Relaxed structures: KCaI2Br

Biaxial strain was applied to KCaI2Br in the (001) plane. Positive strain is tensile. Indices refer to the conventional cell of the ordered crystal (P1). The atoms and the rest of the lattice relaxed, so that the only stress is the imposed one.

KCaI2Br (P1), relaxed in r2SCAN:
10
Lattice="4.0506 2.1369 7.6326 -3.9538 2.131 7.6318 -0.1763 -4.7907 7.6359" pbc="T T T"
K -0.127 -0.219 3.251
Ca 0.112 -0.146 7.731
Br 2.549 -0.585 9.266
I -1.578 -2.177 9.484
I -0.952 2.201 9.473
I -2.494 -0.021 13.37
I 1.574 1.79 13.489
Br 0.85 -2.742 13.664
Ca 0.027 -0.376 15.17
K -0.358 -0.339 19.604

KCaI2Br (P1), +1% biaxial strain in the (001) plane, relaxed in r2SCAN:
10
Lattice="4.0916 2.1629 7.5534 -3.9903 2.1566 7.5507 -0.1765 -4.8311 7.5508" pbc="T T T"
K -0.126 -0.22 3.175
Ca 0.115 -0.139 7.659
Br 2.57 -0.601 9.176
I -1.605 -2.188 9.383
I -0.946 2.234 9.385
I -2.518 0.007 13.219
I 1.606 1.807 13.338
Br 0.848 -2.759 13.512
Ca 0.026 -0.369 14.997
K -0.348 -0.33 19.431

KCaI2Br (P1), +1% biaxial strain in the (001) plane, relaxed in PBEsol:
10
Lattice="4.0448 2.1431 7.4348 -3.9503 2.1431 7.4334 -0.172 -4.7779 7.4283" pbc="T T T"
K -0.133 -0.211 3.07
Ca 0.111 -0.138 7.535
Br 2.528 -0.627 9.043
I -1.613 -2.119 9.259
I -0.9 2.212 9.264
I -2.471 0.058 12.978
I 1.606 1.767 13.116
Br 0.805 -2.722 13.283
Ca 0.019 -0.361 14.763
K -0.339 -0.317 19.171

KCaI2Br (P1), +2% biaxial strain in the (001) plane, relaxed in r2SCAN:
10
Lattice="4.1334 2.1887 7.4707 -4.0285 2.1823 7.4666 -0.177 -4.8745 7.4633" pbc="T T T"
K -0.125 -0.221 3.099
Ca 0.117 -0.132 7.585
Br 2.594 -0.617 9.081
I -1.63 -2.205 9.278
I -0.944 2.267 9.291
I -2.545 0.032 13.064
I 1.637 1.825 13.183
Br 0.849 -2.779 13.355
Ca 0.025 -0.364 14.818
K -0.338 -0.324 19.249

KCaI2Br (P1), +2% biaxial strain in the (001) plane, relaxed in PBEsol:
10
Lattice="4.0871 2.1709 7.3502 -3.9872 2.171 7.3464 -0.1715 -4.8186 7.3362" pbc="T T T"
K -0.131 -0.213 2.995
Ca 0.114 -0.128 7.46
Br 2.554 -0.637 8.943
I -1.637 -2.137 9.148
I -0.901 2.248 9.166
I -2.5 0.083 12.82
I 1.638 1.794 12.957
Br 0.812 -2.738 13.122
Ca 0.02 -0.351 14.576
K -0.327 -0.304 18.977

KCaI2Br (P1), +3% biaxial strain in the (001) plane, relaxed in r2SCAN:
10
Lattice="4.1756 2.2147 7.3905 -4.0663 2.2083 7.3844 -0.177 -4.9177 7.3777" pbc="T T T"
K -0.124 -0.223 3.028
Ca 0.12 -0.125 7.513
Br 2.619 -0.63 8.988
I -1.654 -2.225 9.174
I -0.945 2.302 9.197
I -2.573 0.055 12.915
I 1.667 1.847 13.033
Br 0.855 -2.798 13.204
Ca 0.024 -0.358 14.642
K -0.328 -0.317 19.068

KCaI2Br (P1), +3% biaxial strain in the (001) plane, relaxed in PBEsol:
10
Lattice="4.1283 2.1964 7.2678 -4.0252 2.1965 7.2627 -0.1721 -4.8616 7.2489" pbc="T T T"
K -0.129 -0.215 2.929
Ca 0.116 -0.121 7.388
Br 2.583 -0.647 8.844
I -1.66 -2.161 9.041
I -0.909 2.284 9.067
I -2.534 0.101 12.671
I 1.666 1.819 12.806
Br 0.822 -2.759 12.97
Ca 0.019 -0.345 14.395
K -0.319 -0.298 18.786

KCaI2Br (P1), +3% biaxial strain in the (001) plane, other dimensions held, relaxed in r2SCAN:
10
Lattice="4.1689 2.1974 7.6351 -4.0729 2.191 7.6362 -0.1837 -4.935 7.6422" pbc="T T T"
K -0.137 -0.236 3.175
Ca 0.115 -0.139 7.757
Br 2.609 -0.643 9.254
I -1.657 -2.242 9.454
I -0.962 2.288 9.468
I -2.586 0.022 13.388
I 1.66 1.807 13.503
Br 0.864 -2.824 13.723
Ca 0.008 -0.386 15.16
K -0.352 -0.38 19.685

KCaI2Br (P1), +3% biaxial strain in the (001) plane, other dimensions held, relaxed in PBEsol:
10
Lattice="4.1237 2.1799 7.5201 -4.0298 2.18 7.5199 -0.1767 -4.8781 7.5193" pbc="T T T"
K -0.144 -0.229 3.08
Ca 0.113 -0.134 7.639
Br 2.573 -0.66 9.119
I -1.662 -2.179 9.323
I -0.926 2.273 9.341
I -2.544 0.07 13.159
I 1.664 1.781 13.292
Br 0.839 -2.782 13.505
Ca 0.006 -0.371 14.924
K -0.335 -0.36 19.415
